Relaxed structures: TiN

In TiN, one Ti atom in 16 was replaced by V, Mn or Nb. All runs used one cell of 32 atoms, in which the atoms and the lattice relaxed.

V substituting for Ti in TiN (Fm-3m), 1 in 16, relaxed in PBE (VASP):
{"group": "Im-3m", "cell": {"a": 8.482}, "sites": [["N", "8c", 0.25, 0.25, 0.25], ["N", "12d", 0, 0.25, 0.5], ["N", "12e", 0, 0, 0.2497], ["Ti", "6b", 0, 0, 0.5], ["Ti", "24h", 0, 0.2489, 0.2489], ["V", "2a", 0, 0, 0]]}

Mn substituting for Ti in TiN (Fm-3m), 1 in 16, relaxed in PBE (VASP) (doubtful):
{"group": "Im-3m", "cell": {"a": 8.473}, "sites": [["Mn", "2a", 0, 0, 0], ["N", "8c", 0.25, 0.25, 0.25], ["N", "12d", 0, 0.25, 0.5], ["N", "12e", 0, 0, 0.2485], ["Ti", "6b", 0, 0, 0.5], ["Ti", "24h", 0, 0.2499, 0.2499]]}

Nb substituting for Ti in TiN (Fm-3m), 1 in 16, relaxed in PBE (VASP):
{"group": "Im-3m", "cell": {"a": 8.523}, "sites": [["N", "8c", 0.25, 0.25, 0.25], ["N", "12d", 0, 0.25, 0.5], ["N", "12e", 0, 0, 0.2547], ["Nb", "2a", 0, 0, 0], ["Ti", "6b", 0, 0, 0.5], ["Ti", "24h", 0, 0.2508, 0.2508]]}
